Relaxed structures from a DFT study of Sn on Te's site in MoTe2 (P63/mmc)

They can include metastable forms and reference structures, such as a clean host or a free molecule. Learned potentials proposed many of the starting structures, and made any amorphous part.

A periodic cell (Mo38SnTe75), relaxed in r2SCAN+rVV10:
114
Lattice="-12.3977 -9.2029 0 -14.1688 6.1353 0 -7.0844 0 -14.1809" pbc="T T T"
Te -17.707 -8.182 -12.456
Te -26.568 -5.116 -12.471
Te -23.02 -5.112 -12.453
Te -19.482 -5.111 -12.456
Te -17.713 -2.051 -12.456
Te -28.342 -2.04 -12.458
Te -24.797 -2.042 -12.462
Te -21.252 -2.048 -12.461
Te -14.167 -2.049 -12.463
Te -10.619 -2.043 -12.457
Te -26.569 1.024 -12.462
Te -23.023 1.024 -12.459
Te -19.487 1.021 -12.463
Te -15.935 1.024 -12.469
Te -12.397 1.027 -12.462
Te -8.855 1.019 -12.456
Te -21.255 4.094 -12.452
Te -17.716 4.091 -12.457
Te -15.941 -5.114 -12.45
Mo -19.481 -7.159 -10.668
Mo -15.943 -7.16 -10.651
Mo -28.334 -4.092 -10.669
Mo -24.8 -4.091 -10.668
Mo -21.249 -4.09 -10.653
Mo -17.714 -4.094 -10.651
Mo -14.167 -4.09 -10.659
Mo -26.567 -1.021 -10.664
Mo -23.024 -1.024 -10.665
Mo -19.484 -1.022 -10.664
Mo -15.936 -1.022 -10.669
Mo -12.399 -1.023 -10.667
Mo -8.854 -1.019 -10.65
Mo -24.796 2.044 -10.664
Mo -21.251 2.045 -10.66
Mo -17.711 2.04 -10.669
Mo -14.168 2.049 -10.666
Mo -10.623 2.043 -10.657
Mo -19.483 5.116 -10.652
Te -17.723 -8.174 -8.854
Te -23.03 -5.109 -8.869
Te -19.483 -5.128 -8.855
Te -15.937 -5.112 -8.862
Te -12.395 -5.113 -8.865
Te -28.333 -2.05 -8.867
Te -24.796 -2.046 -8.869
Te -21.254 -2.039 -8.866
Te -17.708 -2.038 -8.869
Te -14.168 -2.043 -8.866
Te -10.632 -2.046 -8.868
Te -23.023 1.022 -8.868
Te -19.478 1.022 -8.865
Te -15.939 1.023 -8.873
Te -12.401 1.021 -8.87
Te -8.843 1.033 -8.856
Te -21.252 4.088 -8.861
Te -17.704 4.085 -8.872
Te -14.17 4.092 -8.868
Te -15.904 -7.16 -5.429
Te -12.386 -7.162 -5.403
Te -24.798 -4.092 -5.37
Te -21.279 -4.058 -5.432
Te -17.691 -4.055 -5.431
Te -14.173 -4.097 -5.371
Te -10.641 -4.107 -5.405
Te -8.881 -1.062 -5.432
Te -5.301 -1.06 -5.431
Te -23.041 -1.01 -5.403
Te -19.487 -1.029 -5.369
Te -15.932 -1.012 -5.405
Te -12.397 -1.022 -5.37
Te -21.26 2.043 -5.37
Te -17.712 2.026 -5.401
Te -14.191 2.045 -5.403
Te -10.671 2.045 -5.433
Te -15.952 5.112 -5.367
Sn -19.485 -7.16 -5.079
Mo -14.15 -8.145 -3.593
Mo -22.992 -5.135 -3.606
Mo -15.98 -5.137 -3.606
Mo -12.387 -5.133 -3.593
Mo -8.884 -5.118 -3.593
Mo -19.486 -4.887 -3.602
Mo -10.606 -2.088 -3.596
Mo -24.792 -2.027 -3.592
Mo -21.304 -2.047 -3.596
Mo -17.671 -2.047 -3.596
Mo -14.186 -2.033 -3.596
Mo -7.09 -2.005 -3.605
Mo -9.057 0.906 -3.604
Mo -5.12 0.906 -3.599
Mo -19.47 1.025 -3.591
Mo -15.943 1.019 -3.592
Mo -12.424 1.061 -3.596
Mo -17.743 4.052 -3.592
Mo -14.178 4.069 -3.593
Te -7.09 2.042 -2.05
Te -15.902 -7.155 -1.764
Te -12.387 -7.162 -1.781
Te -24.785 -4.101 -1.821
Te -21.281 -4.057 -1.766
Te -17.689 -4.059 -1.765
Te -14.185 -4.101 -1.822
Te -10.643 -4.105 -1.783
Te -7.092 -4.078 -1.82
Te -8.879 -1.065 -1.765
Te -5.301 -1.064 -1.762
Te -23.037 -1.01 -1.784
Te -19.486 -1.034 -1.819
Te -15.932 -1.016 -1.784
Te -12.394 -1.022 -1.822
Te -17.709 2.029 -1.781
Te -14.186 2.042 -1.783
Te -10.672 2.045 -1.766
Te -15.951 5.113 -1.818

A periodic cell (Mo38SnTe75, charge -1, net moment 1 μB), relaxed in r2SCAN+rVV10:
114
Lattice="-12.3977 -9.2029 0 -14.1688 6.1353 0 -7.0844 0 -14.1809" pbc="T T T"
Te -17.71 -8.18 -12.419
Te -26.567 -5.115 -12.431
Te -23.021 -5.115 -12.419
Te -19.483 -5.113 -12.418
Te -15.943 -5.114 -12.418
Te -21.253 -2.05 -12.422
Te -17.713 -2.05 -12.422
Te -28.341 -2.043 -12.423
Te -24.796 -2.045 -12.428
Te -14.167 -2.047 -12.425
Te -10.622 -2.043 -12.422
Te -26.568 1.024 -12.426
Te -23.024 1.023 -12.427
Te -19.484 1.02 -12.427
Te -15.939 1.022 -12.429
Te -12.395 1.023 -12.425
Te -8.855 1.022 -12.418
Te -21.253 4.093 -12.419
Te -17.714 4.09 -12.425
Mo -19.48 -7.158 -10.621
Mo -15.941 -7.158 -10.618
Mo -28.335 -4.091 -10.63
Mo -24.796 -4.09 -10.629
Mo -21.25 -4.092 -10.617
Mo -17.712 -4.092 -10.617
Mo -14.167 -4.09 -10.624
Mo -26.565 -1.021 -10.628
Mo -23.024 -1.022 -10.628
Mo -19.482 -1.023 -10.625
Mo -15.938 -1.023 -10.628
Mo -12.396 -1.022 -10.626
Mo -8.852 -1.02 -10.617
Mo -24.794 2.045 -10.627
Mo -21.251 2.044 -10.626
Mo -17.71 2.044 -10.63
Mo -14.167 2.045 -10.629
Mo -10.623 2.044 -10.619
Mo -19.48 5.115 -10.619
Te -17.717 -8.177 -8.815
Te -23.029 -5.111 -8.826
Te -19.483 -5.123 -8.813
Te -15.937 -5.112 -8.823
Te -12.396 -5.113 -8.829
Te -28.334 -2.048 -8.83
Te -24.795 -2.046 -8.831
Te -21.256 -2.042 -8.827
Te -17.71 -2.043 -8.828
Te -14.169 -2.045 -8.828
Te -10.628 -2.047 -8.827
Te -23.024 1.021 -8.83
Te -19.481 1.021 -8.828
Te -15.94 1.023 -8.833
Te -12.401 1.021 -8.827
Te -8.848 1.027 -8.815
Te -21.251 4.087 -8.825
Te -17.706 4.087 -8.829
Te -14.169 4.09 -8.831
Te -15.947 -7.154 -5.371
Te -12.401 -7.155 -5.367
Te -24.807 -4.084 -5.362
Te -21.256 -4.098 -5.372
Te -17.709 -4.096 -5.371
Te -14.158 -4.083 -5.363
Te -10.622 -4.091 -5.366
Te -23.028 -1.025 -5.367
Te -19.483 -1.034 -5.356
Te -15.936 -1.021 -5.365
Te -12.387 -1.014 -5.358
Te -8.849 -1.018 -5.371
Te -5.32 -1.019 -5.37
Te -21.253 2.034 -5.362
Te -17.716 2.041 -5.364
Te -10.623 2.05 -5.37
Te -14.173 2.052 -5.365
Te -15.954 5.119 -5.355
Sn -19.481 -7.159 -5.349
Mo -14.167 -8.167 -3.565
Mo -23.037 -5.108 -3.576
Mo -15.932 -5.107 -3.577
Mo -12.392 -5.114 -3.568
Mo -8.86 -5.119 -3.568
Mo -19.482 -5.049 -3.557
Mo -10.618 -2.055 -3.568
Mo -7.086 -2.056 -3.575
Mo -24.802 -2.039 -3.568
Mo -21.269 -2.05 -3.567
Mo -17.698 -2.047 -3.567
Mo -14.164 -2.039 -3.57
Mo -19.483 1.014 -3.567
Mo -15.942 1.023 -3.568
Mo -12.406 1.037 -3.567
Mo -8.916 0.989 -3.556
Mo -5.258 0.991 -3.555
Mo -17.724 4.078 -3.566
Mo -14.179 4.093 -3.567
Te -12.398 -7.155 -1.767
Te -15.924 -7.144 -1.76
Te -24.8 -4.087 -1.775
Te -21.269 -4.085 -1.762
Te -17.692 -4.082 -1.763
Te -14.165 -4.086 -1.776
Te -10.625 -4.093 -1.769
Te -7.084 -4.095 -1.773
Te -23.028 -1.023 -1.77
Te -19.482 -1.034 -1.776
Te -15.933 -1.02 -1.771
Te -12.389 -1.017 -1.777
Te -8.854 -1.041 -1.761
Te -5.316 -1.04 -1.761
Te -17.713 2.038 -1.769
Te -7.086 2.044 -1.848
Te -14.175 2.05 -1.769
Te -10.645 2.056 -1.76
Te -15.951 5.117 -1.775

A periodic cell (Mo18SnTe35), relaxed in r2SCAN+rVV10 with forces of up to 0.11 eV/Å left:
54
Lattice="10.6266 0 0 5.3133 9.2029 0 0 0 14.1809" pbc="T T T"
Te 1.798 0.995 1.774
Te 5.343 0.996 1.771
Te 8.887 0.997 1.774
Te 3.567 4.06 1.77
Te 7.11 4.059 1.768
Te 10.653 4.062 1.774
Te 5.338 7.128 1.769
Te 8.884 7.132 1.774
Te 12.427 7.131 1.771
Mo 3.566 2.012 3.565
Mo 7.106 2.015 3.564
Mo 10.652 2.012 3.57
Mo 5.334 5.079 3.561
Mo 8.874 5.078 3.561
Mo 12.421 5.082 3.564
Mo 7.102 8.146 3.561
Mo 10.652 8.15 3.565
Mo 14.193 8.147 3.565
Te 1.8 0.991 5.364
Te 5.342 0.995 5.361
Te 8.886 0.997 5.367
Te 3.571 4.063 5.359
Te 7.108 4.064 5.358
Te 10.652 4.062 5.358
Te 5.339 7.124 5.358
Te 8.882 7.13 5.352
Te 12.427 7.13 5.36
Sn 10.662 2.075 8.525
Te 8.883 5.115 8.811
Te 7.096 8.175 8.81
Te 10.662 8.192 8.846
Te 3.489 2.01 8.878
Te 7.212 2.083 8.888
Te 5.338 5.122 8.871
Te 12.357 5.079 8.87
Te 14.265 8.218 8.863
Mo 5.364 1.039 10.633
Mo 3.544 4.088 10.629
Mo 8.876 7.162 10.642
Mo 12.446 7.18 10.636
Mo 1.69 0.932 10.675
Mo 9.07 1.081 10.671
Mo 10.547 4.062 10.676
Mo 7.16 4.157 10.654
Mo 5.392 7.194 10.66
Te 3.541 2.017 12.4
Te 7.166 2.049 12.4
Te 5.327 5.111 12.426
Te 12.39 5.111 12.414
Te 10.671 8.2 12.42
Te 14.207 8.21 12.427
Te 10.681 2.06 12.531
Te 8.876 5.14 12.489
Te 7.13 8.167 12.491

A periodic cell (Mo18SnTe35, charge +2), relaxed in HSE06:
54
Lattice="10.6266 0 0 5.3133 9.2029 0 0 0 14.1809" pbc="T T T"
Te 1.78 1.019 1.874
Te 5.316 1.026 1.884
Te 8.851 1.019 1.877
Te 3.538 4.086 1.887
Te 7.081 4.086 1.885
Te 10.628 4.099 1.873
Te 5.309 7.154 1.886
Te 8.854 7.157 1.884
Te 12.402 7.158 1.886
Mo 10.626 2.043 3.633
Mo 3.538 2.035 3.667
Mo 7.085 2.036 3.666
Mo 5.307 5.103 3.666
Mo 8.852 5.102 3.659
Mo 12.389 5.106 3.666
Mo 7.074 8.178 3.659
Mo 10.625 8.178 3.658
Mo 14.165 8.18 3.667
Te 1.748 1.035 5.41
Te 5.319 1.02 5.421
Te 8.891 1.041 5.414
Te 3.542 4.087 5.42
Te 7.091 4.088 5.418
Te 10.627 4.063 5.412
Te 5.317 7.157 5.417
Te 8.856 7.157 5.408
Te 12.399 7.159 5.42
Sn 10.644 2.061 8.43
Te 8.841 5.12 8.703
Te 7.074 8.157 8.698
Te 10.624 8.183 8.736
Te 3.484 2.008 8.763
Te 7.153 2.068 8.785
Te 5.312 5.117 8.767
Te 12.344 5.09 8.751
Te 14.213 8.193 8.757
Mo 1.667 0.934 10.51
Mo 5.324 1.025 10.498
Mo 9.025 1.059 10.51
Mo 3.514 4.083 10.496
Mo 7.137 4.141 10.511
Mo 10.533 4.062 10.505
Mo 5.365 7.199 10.516
Mo 8.845 7.159 10.503
Mo 12.403 7.17 10.498
Te 7.137 2.039 12.243
Te 3.499 2.012 12.25
Te 10.639 2.048 12.345
Te 5.308 5.109 12.267
Te 8.861 5.128 12.323
Te 12.351 5.097 12.26
Te 7.1 8.175 12.33
Te 10.632 8.188 12.275
Te 14.174 8.2 12.267

A periodic cell (Mo18SnTe35, charge +1, net moment 3 μB), relaxed in HSE06:
54
Lattice="10.6266 0 0 5.3133 9.2029 0 0 0 14.1809" pbc="T T T"
Te 1.777 1.021 1.791
Te 5.315 1.023 1.798
Te 8.854 1.021 1.793
Te 3.542 4.089 1.798
Te 7.084 4.089 1.796
Te 10.629 4.094 1.791
Te 5.313 7.156 1.796
Te 8.856 7.157 1.798
Te 12.4 7.158 1.797
Mo 3.538 2.039 3.571
Mo 7.083 2.041 3.57
Mo 10.626 2.041 3.555
Mo 5.31 5.107 3.569
Mo 8.852 5.104 3.567
Mo 12.394 5.107 3.57
Mo 7.078 8.177 3.568
Mo 10.625 8.176 3.568
Mo 14.167 8.177 3.57
Te 1.759 1.029 5.331
Te 5.316 1.021 5.334
Te 8.873 1.03 5.332
Te 3.545 4.09 5.334
Te 7.086 4.09 5.335
Te 10.628 4.073 5.331
Te 5.316 7.156 5.335
Te 8.857 7.156 5.33
Te 12.4 7.158 5.334
Sn 10.62 2.038 8.544
Te 3.51 2.038 8.817
Te 7.11 2.045 8.817
Te 5.316 5.112 8.85
Te 8.865 5.096 8.81
Te 12.378 5.088 8.815
Te 7.075 8.194 8.812
Te 10.62 8.173 8.825
Te 14.183 8.197 8.816
Mo 1.738 1.033 10.619
Mo 5.317 1.035 10.586
Mo 8.91 1.051 10.605
Mo 3.512 4.074 10.589
Mo 7.127 4.077 10.589
Mo 10.621 4.062 10.621
Mo 5.322 7.199 10.589
Mo 8.846 7.152 10.596
Mo 12.411 7.153 10.588
Te 5.319 5.113 12.337
Te 10.627 8.178 12.348
Te 3.54 2.034 12.374
Te 7.094 2.032 12.368
Te 10.627 2.044 12.408
Te 8.861 5.114 12.391
Te 12.39 5.114 12.379
Te 7.09 8.182 12.388
Te 14.165 8.191 12.37

A periodic cell (Mo18SnTe35), relaxed in HSE06:
54
Lattice="10.6266 0 0 5.3133 9.2029 0 0 0 14.1809" pbc="T T T"
Te 1.776 1.021 1.8
Te 5.315 1.023 1.805
Te 8.855 1.022 1.803
Te 3.544 4.091 1.812
Te 7.082 4.091 1.81
Te 10.628 4.094 1.8
Te 5.313 7.156 1.809
Te 8.857 7.159 1.809
Te 12.398 7.159 1.806
Mo 3.538 2.037 3.579
Mo 7.083 2.039 3.579
Mo 10.626 2.044 3.561
Mo 5.309 5.108 3.583
Mo 8.854 5.103 3.578
Mo 12.39 5.108 3.579
Mo 7.077 8.18 3.578
Mo 10.626 8.179 3.574
Mo 14.166 8.178 3.579
Te 1.758 1.029 5.345
Te 5.315 1.019 5.345
Te 8.873 1.031 5.344
Te 3.541 4.088 5.346
Te 7.087 4.088 5.348
Te 10.627 4.076 5.347
Te 5.315 7.158 5.348
Te 8.86 7.159 5.341
Te 12.396 7.16 5.345
Te 3.558 2.047 8.76
Te 7.068 2.039 8.757
Te 8.837 5.13 8.754
Te 12.411 5.125 8.758
Te 7.093 8.157 8.753
Te 14.156 8.168 8.755
Te 5.32 5.117 8.963
Te 10.62 8.175 8.974
Sn 10.634 2.049 9.194
Mo 2.02 0.874 10.6
Mo 8.622 0.887 10.597
Mo 5.317 1.191 10.606
Mo 3.415 4.016 10.598
Mo 7.231 4.003 10.599
Mo 10.624 4.382 10.598
Mo 8.709 7.073 10.609
Mo 12.546 7.076 10.606
Mo 5.313 7.333 10.598
Te 10.63 2.047 12.091
Te 5.317 5.114 12.239
Te 10.622 8.176 12.243
Te 3.562 2.051 12.447
Te 12.416 5.126 12.447
Te 7.067 2.042 12.451
Te 8.837 5.13 12.453
Te 7.093 8.154 12.453
Te 14.158 8.163 12.45

A periodic cell (Mo18SnTe35, charge -1, net moment 1 μB), relaxed in HSE06:
54
Lattice="10.6266 0 0 5.3133 9.2029 0 0 0 14.1809" pbc="T T T"
Te 1.775 1.02 1.802
Te 5.316 1.022 1.805
Te 8.858 1.021 1.803
Te 3.543 4.087 1.807
Te 7.087 4.087 1.806
Te 10.63 4.09 1.801
Te 5.315 7.156 1.806
Te 8.857 7.156 1.806
Te 12.401 7.157 1.805
Mo 3.539 2.037 3.578
Mo 7.085 2.037 3.578
Mo 10.626 2.041 3.571
Mo 5.311 5.106 3.577
Mo 8.856 5.103 3.576
Mo 12.393 5.106 3.578
Mo 7.081 8.177 3.577
Mo 10.626 8.175 3.576
Mo 14.168 8.177 3.578
Te 5.316 1.019 5.348
Te 3.544 4.087 5.348
Te 7.087 4.087 5.347
Te 5.316 7.156 5.348
Te 8.859 7.155 5.345
Te 12.4 7.157 5.348
Te 1.764 1.025 5.354
Te 8.87 1.026 5.354
Te 10.629 4.078 5.354
Te 3.534 2.041 8.821
Te 7.09 2.043 8.82
Sn 10.629 2.044 8.84
Te 5.313 5.11 8.838
Te 8.849 5.107 8.826
Te 12.394 5.103 8.821
Te 7.081 8.173 8.824
Te 14.173 8.182 8.822
Te 10.623 8.174 8.857
Mo 1.83 0.985 10.613
Mo 5.32 1.046 10.6
Mo 8.813 0.998 10.611
Mo 3.543 4.088 10.591
Mo 7.089 4.086 10.596
Mo 10.627 4.159 10.614
Mo 8.839 7.147 10.607
Mo 12.423 7.148 10.601
Mo 5.316 7.162 10.596
Te 10.631 2.044 12.3
Te 10.627 8.177 12.348
Te 3.554 2.05 12.379
Te 7.074 2.049 12.383
Te 5.309 5.106 12.358
Te 8.837 5.114 12.383
Te 12.413 5.115 12.38
Te 7.08 8.158 12.384
Te 14.171 8.164 12.382

A periodic cell (Mo18SnTe35, charge -2), relaxed in HSE06:
54
Lattice="10.6266 0 0 5.3133 9.2029 0 0 0 14.1809" pbc="T T T"
Te 1.765 1.025 1.787
Te 5.316 1.021 1.781
Te 8.866 1.027 1.786
Te 3.542 4.086 1.781
Te 7.092 4.084 1.78
Te 10.63 4.08 1.785
Te 5.316 7.161 1.78
Te 8.854 7.154 1.785
Te 12.401 7.156 1.781
Mo 5.314 5.109 3.545
Mo 3.541 2.037 3.557
Mo 7.084 2.036 3.555
Mo 10.625 2.041 3.575
Mo 8.858 5.101 3.556
Mo 12.395 5.107 3.556
Mo 7.08 8.179 3.557
Mo 10.627 8.175 3.556
Mo 14.167 8.178 3.554
Te 5.317 1.016 5.333
Te 3.552 4.09 5.327
Te 7.081 4.088 5.326
Te 5.312 7.151 5.328
Te 8.86 7.156 5.327
Te 12.4 7.157 5.331
Te 1.771 1.024 5.354
Te 8.859 1.021 5.357
Te 10.632 4.083 5.352
Sn 10.624 2.038 8.679
Te 5.312 5.109 8.849
Te 3.513 2.042 8.851
Te 7.117 2.045 8.85
Te 8.861 5.085 8.863
Te 12.383 5.082 8.855
Te 7.065 8.195 8.864
Te 10.626 8.177 8.867
Te 14.187 8.201 8.853
Mo 1.774 1.024 10.641
Mo 5.32 1.035 10.619
Mo 8.87 1.028 10.64
Mo 3.558 4.094 10.617
Mo 7.072 4.096 10.621
Mo 10.627 4.091 10.641
Mo 5.313 7.14 10.623
Mo 8.852 7.153 10.626
Mo 12.412 7.155 10.621
Te 3.545 2.044 12.387
Te 7.083 2.045 12.391
Te 10.631 2.044 12.379
Te 5.308 5.104 12.4
Te 8.845 5.106 12.39
Te 12.404 5.108 12.386
Te 7.077 8.172 12.388
Te 10.629 8.179 12.378
Te 14.172 8.174 12.393

A periodic cell (Mo18SnTe35, charge +1, net moment 1 μB), relaxed in HSE06:
54
Lattice="10.6266 0 0 5.3133 9.2029 0 0 0 14.1809" pbc="T T T"
Te 1.775 1.021 1.823
Te 5.317 1.022 1.829
Te 8.856 1.022 1.828
Te 3.546 4.091 1.833
Te 7.085 4.091 1.831
Te 10.629 4.092 1.823
Te 5.316 7.157 1.83
Te 8.859 7.158 1.832
Te 12.4 7.159 1.83
Mo 3.539 2.037 3.601
Mo 7.082 2.041 3.604
Mo 10.627 2.043 3.587
Mo 5.312 5.111 3.603
Mo 8.855 5.104 3.601
Mo 12.391 5.108 3.6
Mo 7.079 8.179 3.602
Mo 10.627 8.178 3.6
Mo 14.168 8.177 3.604
Te 1.762 1.03 5.365
Te 5.315 1.02 5.366
Te 8.872 1.031 5.365
Te 3.545 4.091 5.362
Te 7.088 4.092 5.368
Te 10.629 4.078 5.366
Te 5.317 7.158 5.369
Te 8.861 7.16 5.364
Te 12.397 7.159 5.367
Te 7.057 2.039 8.745
Te 3.553 2.06 8.738
Te 12.42 5.11 8.737
Te 14.151 8.159 8.744
Te 8.848 5.123 8.754
Te 7.095 8.168 8.754
Te 5.317 5.114 8.973
Te 10.627 8.176 8.97
Sn 10.59 2.01 9.155
Mo 2.038 0.903 10.59
Mo 8.61 0.884 10.587
Mo 5.306 1.192 10.593
Mo 3.397 4.003 10.599
Mo 7.24 3.994 10.593
Mo 10.654 4.383 10.589
Mo 8.712 7.074 10.599
Mo 12.544 7.064 10.593
Mo 5.31 7.343 10.59
Te 10.629 2.046 12.066
Te 5.319 5.115 12.226
Te 10.628 8.175 12.235
Te 8.85 5.131 12.442
Te 7.102 8.166 12.441
Te 14.15 8.159 12.448
Te 7.057 2.038 12.45
Te 3.566 2.055 12.462
Te 12.42 5.125 12.461

A periodic cell (Mo18SnTe35, charge +2), relaxed in DD-RSH-CAM:
54
Lattice="10.6266 0 0 5.3133 9.2029 0 0 0 14.1809" pbc="T T T"
Te 1.78 1.02 1.859
Te 5.316 1.026 1.869
Te 8.851 1.02 1.863
Te 3.539 4.088 1.873
Te 7.08 4.087 1.871
Te 10.627 4.1 1.86
Te 5.308 7.154 1.871
Te 8.854 7.158 1.87
Te 12.402 7.159 1.871
Mo 10.626 2.042 3.625
Mo 8.851 5.102 3.649
Mo 7.074 8.178 3.649
Mo 10.625 8.178 3.649
Mo 3.539 2.035 3.657
Mo 7.085 2.037 3.657
Mo 5.307 5.104 3.657
Mo 12.39 5.106 3.657
Mo 14.166 8.18 3.658
Te 1.751 1.033 5.404
Te 5.32 1.02 5.416
Te 8.89 1.04 5.41
Te 3.543 4.087 5.415
Te 7.091 4.087 5.413
Te 10.627 4.064 5.406
Te 5.318 7.157 5.413
Te 8.857 7.157 5.403
Te 12.4 7.159 5.415
Sn 10.641 2.057 8.419
Te 8.843 5.117 8.706
Te 7.074 8.162 8.702
Te 10.623 8.18 8.742
Te 3.484 2.009 8.77
Te 7.15 2.068 8.789
Te 5.311 5.116 8.772
Te 12.342 5.085 8.761
Te 14.213 8.199 8.767
Mo 1.672 0.937 10.522
Mo 5.325 1.022 10.507
Mo 9.023 1.073 10.518
Mo 3.517 4.082 10.506
Mo 7.139 4.14 10.52
Mo 10.527 4.059 10.519
Mo 5.368 7.197 10.523
Mo 8.843 7.156 10.512
Mo 12.401 7.169 10.509
Te 3.502 2.011 12.266
Te 7.134 2.039 12.258
Te 5.309 5.109 12.281
Te 8.86 5.128 12.341
Te 12.351 5.096 12.274
Te 7.099 8.173 12.344
Te 10.631 8.185 12.289
Te 14.177 8.204 12.275
Te 10.641 2.048 12.364

A periodic cell (Mo18SnTe35, charge +1, net moment 3 μB), relaxed in DD-RSH-CAM:
54
Lattice="10.6266 0 0 5.3133 9.2029 0 0 0 14.1809" pbc="T T T"
Te 1.777 1.021 1.787
Te 5.315 1.023 1.793
Te 8.854 1.022 1.789
Te 3.543 4.089 1.794
Te 7.084 4.089 1.792
Te 10.629 4.095 1.787
Te 5.313 7.157 1.792
Te 8.856 7.158 1.793
Te 12.4 7.158 1.793
Mo 3.538 2.039 3.572
Mo 7.083 2.041 3.571
Mo 10.626 2.041 3.556
Mo 5.31 5.108 3.57
Mo 8.852 5.103 3.567
Mo 12.394 5.108 3.57
Mo 7.078 8.177 3.568
Mo 10.625 8.176 3.568
Mo 14.167 8.177 3.57
Te 1.759 1.029 5.336
Te 5.317 1.022 5.338
Te 8.873 1.03 5.336
Te 3.546 4.091 5.338
Te 7.087 4.09 5.339
Te 10.629 4.074 5.335
Te 5.316 7.157 5.338
Te 8.857 7.157 5.335
Te 12.401 7.158 5.338
Sn 10.62 2.038 8.526
Te 3.508 2.037 8.813
Te 7.112 2.044 8.813
Te 5.315 5.112 8.847
Te 8.866 5.095 8.806
Te 12.376 5.087 8.811
Te 7.074 8.195 8.807
Te 10.619 8.173 8.823
Te 14.183 8.199 8.812
Mo 1.734 1.035 10.621
Mo 5.317 1.035 10.585
Mo 8.915 1.054 10.607
Mo 3.511 4.073 10.588
Mo 7.128 4.077 10.588
Mo 10.621 4.059 10.623
Mo 5.323 7.2 10.589
Mo 8.845 7.151 10.596
Mo 12.412 7.153 10.588
Te 5.318 5.113 12.34
Te 3.541 2.033 12.378
Te 7.094 2.031 12.372
Te 10.627 2.044 12.418
Te 8.861 5.114 12.397
Te 12.39 5.114 12.384
Te 7.089 8.182 12.394
Te 10.627 8.177 12.351
Te 14.165 8.19 12.374

A periodic cell (Mo18SnTe35), relaxed in DD-RSH-CAM:
54
Lattice="10.6266 0 0 5.3133 9.2029 0 0 0 14.1809" pbc="T T T"
Te 1.776 1.022 1.795
Te 5.315 1.023 1.801
Te 8.855 1.023 1.799
Te 3.544 4.091 1.808
Te 7.082 4.092 1.807
Te 10.628 4.094 1.796
Te 5.313 7.156 1.805
Te 8.857 7.159 1.805
Te 12.398 7.16 1.802
Mo 3.537 2.037 3.58
Mo 7.083 2.039 3.58
Mo 10.626 2.044 3.561
Mo 5.309 5.108 3.584
Mo 8.854 5.103 3.579
Mo 12.39 5.108 3.58
Mo 7.077 8.18 3.578
Mo 10.625 8.179 3.575
Mo 14.166 8.179 3.58
Te 1.758 1.03 5.349
Te 5.315 1.019 5.35
Te 8.875 1.032 5.349
Te 8.861 7.16 5.346
Te 12.396 7.16 5.349
Te 3.541 4.088 5.351
Te 7.087 4.088 5.353
Te 10.628 4.075 5.353
Te 5.315 7.159 5.352
Te 8.837 5.13 8.748
Te 7.093 8.157 8.748
Te 14.155 8.169 8.749
Te 3.556 2.046 8.754
Te 7.068 2.038 8.751
Te 12.41 5.124 8.753
Te 5.321 5.118 8.963
Te 10.62 8.175 8.974
Sn 10.634 2.049 9.173
Mo 2.02 0.874 10.601
Mo 8.622 0.887 10.598
Mo 5.316 1.193 10.606
Mo 3.415 4.016 10.598
Mo 7.233 4.002 10.599
Mo 10.623 4.382 10.599
Mo 8.707 7.072 10.609
Mo 12.547 7.075 10.606
Mo 5.312 7.335 10.598
Te 10.63 2.047 12.089
Te 5.317 5.114 12.241
Te 10.622 8.176 12.244
Te 7.067 2.041 12.459
Te 3.562 2.051 12.454
Te 8.837 5.13 12.46
Te 12.416 5.125 12.454
Te 7.093 8.153 12.46
Te 14.157 8.163 12.458

A periodic cell (Mo18SnTe35, charge -1, net moment 1 μB), relaxed in DD-RSH-CAM:
54
Lattice="10.6266 0 0 5.3133 9.2029 0 0 0 14.1809" pbc="T T T"
Te 1.775 1.021 1.798
Te 5.317 1.022 1.801
Te 8.859 1.021 1.798
Te 3.543 4.087 1.804
Te 7.087 4.087 1.803
Te 10.63 4.09 1.797
Te 5.315 7.156 1.802
Te 8.857 7.156 1.802
Te 12.401 7.157 1.801
Mo 3.539 2.036 3.579
Mo 7.085 2.036 3.579
Mo 10.626 2.041 3.571
Mo 5.311 5.106 3.578
Mo 8.857 5.102 3.577
Mo 12.393 5.106 3.579
Mo 7.081 8.178 3.577
Mo 10.626 8.175 3.576
Mo 14.167 8.178 3.579
Te 8.859 7.156 5.349
Te 1.763 1.026 5.359
Te 5.317 1.019 5.353
Te 8.871 1.028 5.361
Te 3.544 4.087 5.352
Te 7.088 4.087 5.352
Te 10.629 4.077 5.36
Te 5.316 7.156 5.352
Te 12.4 7.157 5.352
Te 3.533 2.041 8.817
Te 7.091 2.043 8.816
Sn 10.629 2.043 8.819
Te 5.313 5.11 8.835
Te 8.849 5.106 8.822
Te 12.393 5.102 8.817
Te 7.08 8.173 8.82
Te 14.172 8.182 8.818
Te 10.623 8.174 8.853
Mo 1.829 0.985 10.613
Mo 5.32 1.048 10.599
Mo 8.816 1 10.611
Mo 3.543 4.089 10.591
Mo 7.088 4.086 10.596
Mo 10.626 4.157 10.614
Mo 8.838 7.146 10.607
Mo 12.424 7.148 10.601
Mo 5.316 7.162 10.595
Te 10.631 2.044 12.302
Te 3.554 2.05 12.383
Te 7.074 2.048 12.388
Te 5.309 5.105 12.363
Te 8.837 5.113 12.388
Te 12.412 5.114 12.385
Te 7.08 8.158 12.388
Te 10.627 8.176 12.352
Te 14.171 8.165 12.386
